Relaxed structures: TiNb2Ga3

In TiNb2Ga3, a fraction x of the Ti atoms was replaced by Hf. Every composition used one cell of 12 atoms with 2 of these sites, and the atoms and the lattice relaxed.

TiNb2Ga3 (P2/m), relaxed in r2SCAN:
{"group": "P2/m", "cell": {"a": 3.97, "b": 4.084, "c": 6.243, "beta": 108.49}, "sites": [["Ga", "1e", 0.5, 0.5, 0], ["Ga", "2n", 0.1648, 0.5, 0.3295], ["Nb", "2m", 0.3344, 0, 0.6689], ["Ti", "1a", 0, 0, 0]]}

TiNb2Ga3 (P2/m), relaxed in PBEsol:
{"group": "P2/m", "cell": {"a": 3.954, "b": 4.052, "c": 6.192, "beta": 108.58}, "sites": [["Ga", "1e", 0.5, 0.5, 0], ["Ga", "2n", 0.1647, 0.5, 0.3294], ["Nb", "2m", 0.3341, 0, 0.6684], ["Ti", "1a", 0, 0, 0]]}

TiNb2Ga3 (P2/m), relaxed in HSE06:
{"group": "P2/m", "cell": {"a": 3.94, "b": 4.11, "c": 6.238, "beta": 108.39}, "sites": [["Ga", "1e", 0.5, 0.5, 0], ["Ga", "2n", 0.1652, 0.5, 0.3306], ["Nb", "2m", 0.335, 0, 0.6695], ["Ti", "1a", 0, 0, 0]]}

HfTiNb4Ga6 (C2/m), relaxed in PBEsol:
{"group": "C2/m", "cell": {"a": 8.094, "b": 8.122, "c": 6.226, "beta": 108.95}, "sites": [["Ga", "4e", 0.25, 0.25, 0], ["Ga", "8j", 0.0832, 0.2514, 0.3332], ["Hf", "2a", 0, 0, 0], ["Nb", "4i", 0.1625, 0.5, 0.6654], ["Nb", "4i", 0.169, 0, 0.6603], ["Ti", "2b", 0, 0.5, 0]]}

HfTiNb4Ga6 (C2/m), relaxed in HSE06:
{"group": "C2/m", "cell": {"a": 8.056, "b": 8.254, "c": 6.274, "beta": 108.73}, "sites": [["Ga", "4e", 0.25, 0.25, 0], ["Ga", "8j", 0.0836, 0.251, 0.3343], ["Hf", "2a", 0, 0, 0], ["Nb", "4i", 0.1615, 0.5, 0.6653], ["Nb", "4i", 0.1697, 0, 0.6605], ["Ti", "2b", 0, 0.5, 0]]}

HfNb2Ga3 (P2/m), relaxed in r2SCAN:
{"group": "P2/m", "cell": {"a": 4.128, "b": 4.097, "c": 6.336, "beta": 109.0}, "sites": [["Ga", "1e", 0.5, 0.5, 0], ["Ga", "2n", 0.1684, 0.5, 0.3365], ["Hf", "1a", 0, 0, 0], ["Nb", "2m", 0.3285, 0, 0.6574]]}

HfNb2Ga3 (P2/m), relaxed in PBEsol:
{"group": "P2/m", "cell": {"a": 4.12, "b": 4.07, "c": 6.268, "beta": 109.17}, "sites": [["Ga", "1e", 0.5, 0.5, 0], ["Ga", "2n", 0.1686, 0.5, 0.3367], ["Hf", "1a", 0, 0, 0], ["Nb", "2m", 0.3283, 0, 0.6572]]}

HfNb2Ga3 (P2/m), relaxed in HSE06:
{"group": "P2/m", "cell": {"a": 4.112, "b": 4.131, "c": 6.319, "beta": 108.98}, "sites": [["Ga", "1e", 0.5, 0.5, 0], ["Ga", "2n", 0.1689, 0.5, 0.3375], ["Hf", "1a", 0, 0, 0], ["Nb", "2m", 0.3278, 0, 0.656]]}
